Relaxed structures: VPt3

Films of VPt3 with (111) faces were cut to different thicknesses. Each has the bulk's composition, and bare surfaces. The in-plane lattice was held at the bulk's, and all atoms relaxed.

The (111) surface of VPt3 (Pm-3m), 4.5 Å film, spin-polarized, relaxed in PBEsol (VASP):
8
Lattice="5.4702 0 0 -2.7351 4.7373 0 0 0 15.2332" pbc="T T F"
Pt 0 1.611 6.455
Pt -1.34 3.932 6.455
Pt 1.34 3.932 6.455
V 2.735 1.579 6.784
V 0 3.158 8.449
Pt 1.395 0.805 8.778
Pt 4.075 0.805 8.778
Pt 2.735 3.127 8.778

The (111) surface of VPt3 (Pm-3m), 6.7 Å film, spin-polarized, relaxed in PBEsol (VASP):
12
Lattice="5.4702 0 0 -2.7351 4.7373 0 0 0 17.4664" pbc="T T F"
Pt 0 1.622 6.528
Pt -1.331 3.926 6.528
Pt 1.331 3.926 6.528
V 2.735 1.579 6.568
Pt 1.368 0.79 8.733
Pt 4.103 0.79 8.733
V 0 3.158 8.733
Pt 2.735 3.158 8.733
V 0 0 10.899
Pt -1.331 2.39 10.939
Pt 1.331 2.39 10.939
Pt 0 4.695 10.939

The (111) surface of VPt3 (Pm-3m), 8.9 Å film, spin-polarized, relaxed in PBEsol (VASP):
16
Lattice="5.4702 0 0 -2.7351 4.7373 0 0 0 19.6996" pbc="T T F"
Pt 0 1.61 6.498
Pt -1.341 3.932 6.498
Pt 1.341 3.932 6.498
V 2.735 1.579 6.611
V 0 3.158 8.541
Pt 1.363 0.787 8.743
Pt 4.107 0.787 8.743
Pt 2.735 3.163 8.743
Pt -1.363 2.371 10.956
Pt 1.363 2.371 10.956
Pt 0 4.733 10.956
V 0 0 11.158
V 2.735 1.579 13.089
Pt 0 1.548 13.201
Pt -1.395 3.963 13.201
Pt 1.395 3.963 13.201
